Crystal record: Bi2InO4F (C2/m)

The starting structure is a calculated one, made by putting other elements into a structure from the Materials Project or the Crystallography Open Database and relaxing it with the learned potential PET-OMat.

VASP relaxed the cell in r2SCAN, with PBE PAW potentials (O, F, In_d, Bi_d), a 520 eV cutoff, Gaussian smearing of 0.02 eV. That geometry also served for the hybrid HSE06 (VASP). A copy was also relaxed with PBEsol (Quantum ESPRESSO) and the machine-learned potential SevenNet-l3i5.

Computing times, on virtual CPUs of a shared Intel Xeon server
Method | k-points | One run
r2SCAN (VASP) | 8×8×4 | not given
r2SCAN (GPAW) | 8×8×4 | 9.2 min on 6 CPUs
PBEsol (Quantum ESPRESSO) | 8×8×4 | not given
mBJ (VASP) | 8×8×4 | not given
HSE06 (VASP) | 5×5×3 | not given
SevenNet-l3i5 | n/a | under 1 s on 1 CPU
One run is the wall time to compute the 8-atom cell from scratch, at fixed geometry with those k-points, plus any analysis of its bands, orbitals and charges, which differs between methods.

Spin-orbit coupling is left out of the properties listed below, though the crystal holds Bi.

The crystal is monoclinic (C2/m). Its primitive cell in fractional coordinates:
a, b, c = 5.588, 5.588, 6.803 Å; α, β, γ = 113.46°, 113.46°, 35.7°
O 0.1743 0.1743 0.3224
O 0.8257 0.8257 0.6776
O 0.3768 0.3768 0.0354
O 0.6232 0.6232 0.9646
F 0.5 0.5 0.5
In 0 0 0
Bi 0.1951 0.1951 0.7021
Bi 0.8049 0.8049 0.2979

In has 6 O at 2.20 to 2.23 Å; Bi has 2 F at 2.60 and 6 O at 2.26 to 2.80 Å.

At 0 K, SevenNet-l3i5 finds it unstable against strain.

Property | r2SCAN | HSE06 | PBEsol | SevenNet-l3i5
Band gap (eV) | 2.70 | 3.39 | 2.20 | n/a
Formation energy (eV/atom) | −1.690 | n/a | −1.554 | −1.530
Volume per atom (Å³) | 14.08 | n/a | 13.88 | 14.48
Harmonic-mean electron mass (m_e) | 0.488 | n/a | 0.467 | n/a
Harmonic-mean hole mass (m_e) | 1.43 | n/a | 1.26 | n/a

In r2SCAN the gap is nearly direct; the valence edge is mainly O p.